Relaxed structures from a DFT study of Ag on Ga's site in ZnInGaO4 (R3m)

They can include metastable forms and reference structures, such as a clean host or a free molecule. Learned potentials proposed many of the starting structures, and made any amorphous part.

A periodic cell (AgGa8In9O36Zn9, charge -2), relaxed in HSE06:
63
Lattice="-4.966 -8.6013 0 4.966 -8.6013 0 -1.6553 -4.7785 8.5883" pbc="T T T"
Zn -0.004 -17.203 0.01
Zn -0.04 -11.447 0.076
Zn -3.328 -5.777 0.057
Zn -1.627 -2.833 0.061
O -0.059 -15.298 0.542
O -1.713 -12.467 0.54
O 0.005 -9.489 0.539
O 3.285 -9.503 0.541
O -1.611 -6.705 0.523
O 0.036 -3.859 0.522
O -3.299 -9.566 0.573
O 1.657 -6.694 0.565
O 1.647 -14.657 2.447
Ag 1.7 -12.458 2.364
O -0.228 -11.338 2.396
O 3.579 -11.306 2.434
O 0.005 -17.208 2.482
Ga -1.678 -12.424 2.52
O -3.306 -11.461 2.543
Ga -0.013 -9.539 2.521
O -1.66 -8.612 2.541
Ga -1.637 -6.721 2.521
Ga 1.655 -6.692 2.525
O 0.01 -5.741 2.489
Ga 0.034 -3.825 2.519
Ga -0.02 -15.336 2.579
O -1.655 -14.347 2.551
Ga -3.32 -9.553 2.569
Ga 3.337 -9.522 2.579
O 1.663 -8.598 2.552
O -3.33 -15.281 4.469
O -4.956 -12.466 4.473
O -1.659 -12.438 4.483
O 0.008 -9.551 4.485
O -3.344 -9.539 4.523
O -1.612 -6.682 4.475
O -1.623 -18.117 4.551
O -0.024 -15.346 4.552
O 1.662 -12.43 4.662
In -1.664 -14.339 5.54
In 1.661 -14.334 5.537
In -3.316 -11.474 5.517
In 0.009 -11.476 5.542
In 3.309 -11.478 5.539
In -1.655 -8.597 5.519
In 1.652 -8.595 5.538
In -0.002 -5.735 5.563
In -0.012 -17.195 5.883
O -1.773 -16.182 6.633
O -3.315 -13.375 6.597
O -0.042 -13.389 6.611
O -4.967 -10.626 6.603
O -1.651 -10.517 6.578
O 1.64 -10.474 6.612
O -3.212 -7.589 6.605
O -0.005 -7.646 6.597
O -1.617 -4.802 6.636
O -0.004 -17.202 8.482
Zn -1.645 -10.522 8.548
Zn -3.319 -13.38 8.561
Zn 0.001 -13.372 8.555
Zn 1.647 -10.522 8.556
Zn -0.005 -7.642 8.561

A periodic cell (AgGa8In9O36Zn9), relaxed in DD-RSH-CAM:
63
Lattice="-4.966 -8.6013 0 4.966 -8.6013 0 -1.6553 -4.7785 8.5883" pbc="T T T"
Zn -0.048 -11.441 0.036
Zn -3.301 -5.807 0.024
Zn -1.588 -2.84 0.023
O -0.024 -15.307 0.541
O -1.677 -12.461 0.539
O 0.021 -9.521 0.539
O 3.312 -9.529 0.541
O 1.675 -12.436 0.574
O -3.305 -9.561 0.561
O -1.613 -6.704 0.55
O 1.662 -6.694 0.566
O 0.032 -3.853 0.55
O -0.154 -11.38 2.435
O 0.014 -17.211 2.51
Ga -0.013 -15.327 2.529
O 1.66 -14.542 2.466
O -1.647 -14.348 2.515
Ga -1.676 -12.437 2.521
Ag 1.681 -12.44 2.515
O -3.297 -11.471 2.512
O 3.492 -11.369 2.468
Ga -3.302 -9.562 2.529
Ga 0.001 -9.533 2.521
Ga 3.335 -9.528 2.529
O -1.646 -8.612 2.512
O 1.671 -8.602 2.516
Ga -1.626 -6.725 2.526
Ga 1.668 -6.697 2.528
O 0.017 -5.744 2.528
Ga 0.045 -3.831 2.526
O -1.644 -18.149 4.498
O -3.293 -15.301 4.483
O -0.002 -15.305 4.498
O -4.95 -12.432 4.488
O -1.649 -12.441 4.479
O 1.675 -12.435 4.451
O -3.307 -9.56 4.482
O 0.018 -9.555 4.479
O -1.641 -6.7 4.487
In 1.664 -14.372 5.543
In -1.646 -14.343 5.543
In -3.301 -11.473 5.535
In -0.014 -11.46 5.52
In 3.347 -11.458 5.544
In -1.646 -8.607 5.534
In 1.667 -8.605 5.543
In 0.011 -5.74 5.524
In 0.008 -17.207 5.561
O -1.649 -16.25 6.623
O -3.306 -13.385 6.582
O 0.029 -13.366 6.559
O -4.951 -10.513 6.615
O -1.65 -10.515 6.577
O 1.658 -10.544 6.559
O -3.301 -7.658 6.614
O 0.007 -7.646 6.581
O -1.662 -4.774 6.564
Zn -3.303 -13.385 8.567
Zn 0.013 -13.368 8.553
Zn -1.638 -10.524 8.563
Zn 1.651 -10.531 8.553
Zn 0.007 -7.651 8.567
Zn -1.65 -4.782 8.559

A periodic cell (AgGa8In9O36Zn9, charge -1, net moment 1 μB), relaxed in DD-RSH-CAM:
63
Lattice="-4.966 -8.6013 0 4.966 -8.6013 0 -1.6553 -4.7785 8.5883" pbc="T T T"
Zn -3.305 -5.781 0.031
Zn -1.613 -2.85 0.031
Zn -0.024 -11.455 0.051
O 1.67 -12.433 0.401
O -0.035 -15.308 0.534
O -1.685 -12.464 0.538
O 0.019 -9.512 0.538
O 3.307 -9.52 0.534
O -1.602 -6.707 0.534
O 0.04 -3.862 0.534
O -3.299 -9.565 0.565
O 1.662 -6.694 0.569
O -0.206 -11.349 2.436
O 0.015 -17.211 2.504
Ga -0.005 -15.331 2.53
O 1.662 -14.606 2.451
O -1.646 -14.348 2.522
Ga -1.676 -12.43 2.52
Ag 1.682 -12.44 2.491
O -3.298 -11.47 2.518
O 3.548 -11.339 2.453
Ga -3.303 -9.562 2.532
Ga -0.005 -9.536 2.52
Ga 3.343 -9.532 2.53
O -1.648 -8.611 2.518
O 1.671 -8.602 2.522
Ga -1.631 -6.727 2.519
Ga 1.667 -6.696 2.526
O 0.016 -5.743 2.52
Ga 0.044 -3.825 2.519
O -1.643 -18.139 4.504
O -3.299 -15.298 4.477
O -0.01 -15.312 4.503
O -1.656 -12.45 4.484
O -4.945 -12.447 4.485
O -3.311 -9.557 4.483
O 0.022 -9.544 4.484
O -1.625 -6.697 4.485
O 1.677 -12.436 4.567
In 1.665 -14.348 5.544
In -3.303 -11.474 5.534
In 0.009 -11.474 5.519
In 3.326 -11.471 5.544
In -1.646 -8.604 5.534
In 0.012 -5.741 5.538
In 0.005 -17.205 5.603
In -1.648 -14.346 5.555
In 1.668 -8.602 5.555
O -1.668 -16.239 6.616
O -3.307 -13.385 6.585
O -0.003 -13.38 6.583
O -4.956 -10.538 6.594
O -1.641 -10.52 6.564
O 1.654 -10.509 6.582
O -3.283 -7.64 6.594
O 0.007 -7.645 6.585
O -1.629 -4.793 6.592
Zn -1.635 -10.526 8.55
Zn -3.302 -13.385 8.569
Zn 0.009 -13.371 8.557
Zn 1.652 -10.526 8.557
Zn 0.008 -7.651 8.569
Zn -1.647 -4.784 8.572

A periodic cell (AgGa8In9O36Zn9, charge -2), relaxed in DD-RSH-CAM:
63
Lattice="-4.966 -8.6013 0 4.966 -8.6013 0 -1.6553 -4.7785 8.5883" pbc="T T T"
O 1.651 -12.424 0.027
Zn -4.964 -8.604 0.009
Zn -3.321 -5.763 0.048
Zn -0.03 -11.454 0.067
Zn -1.638 -2.847 0.051
O -0.049 -15.305 0.536
O -1.708 -12.458 0.542
O 0 -9.499 0.542
O 3.296 -9.51 0.536
O -1.614 -6.708 0.522
O 0.035 -3.856 0.523
O -3.3 -9.566 0.593
O 1.652 -6.691 0.57
O 1.652 -14.663 2.443
Ag 1.675 -12.435 2.442
O -0.262 -11.319 2.417
O 3.594 -11.303 2.44
O 0.002 -17.206 2.497
O -1.654 -14.348 2.524
Ga -1.684 -12.425 2.524
O -3.309 -11.473 2.534
Ga -0.016 -9.535 2.524
O -1.652 -8.603 2.534
O 1.665 -8.6 2.525
Ga -1.639 -6.721 2.521
Ga 1.656 -6.693 2.523
O 0.008 -5.741 2.489
Ga 0.034 -3.825 2.521
Ga -0.013 -15.334 2.565
Ga -3.314 -9.557 2.558
Ga 3.34 -9.527 2.565
O -1.641 -18.125 4.537
O -3.322 -15.287 4.462
O -0.025 -15.324 4.537
O -4.953 -12.464 4.482
O -1.664 -12.447 4.492
O -3.324 -9.552 4.497
O 0.013 -9.542 4.492
O -1.616 -6.685 4.483
O 1.66 -12.43 4.709
In -1.663 -14.337 5.543
In -3.314 -11.478 5.513
In -1.651 -8.596 5.513
In 1.651 -8.597 5.543
In 0 -5.737 5.547
In 1.66 -14.337 5.551
In 0.004 -11.473 5.558
In 3.312 -11.476 5.552
In -0.015 -17.194 5.77
O -1.74 -16.2 6.608
O -3.318 -13.382 6.583
O -0.048 -13.391 6.612
O -4.962 -10.59 6.581
O -1.653 -10.515 6.565
O 1.641 -10.467 6.612
O -3.243 -7.612 6.582
O -0.004 -7.64 6.584
O -1.608 -4.808 6.625
Zn -3.316 -13.38 8.563
Zn -0.003 -13.377 8.574
Zn -1.651 -10.519 8.558
Zn 1.649 -10.516 8.574
Zn -0.004 -7.646 8.564
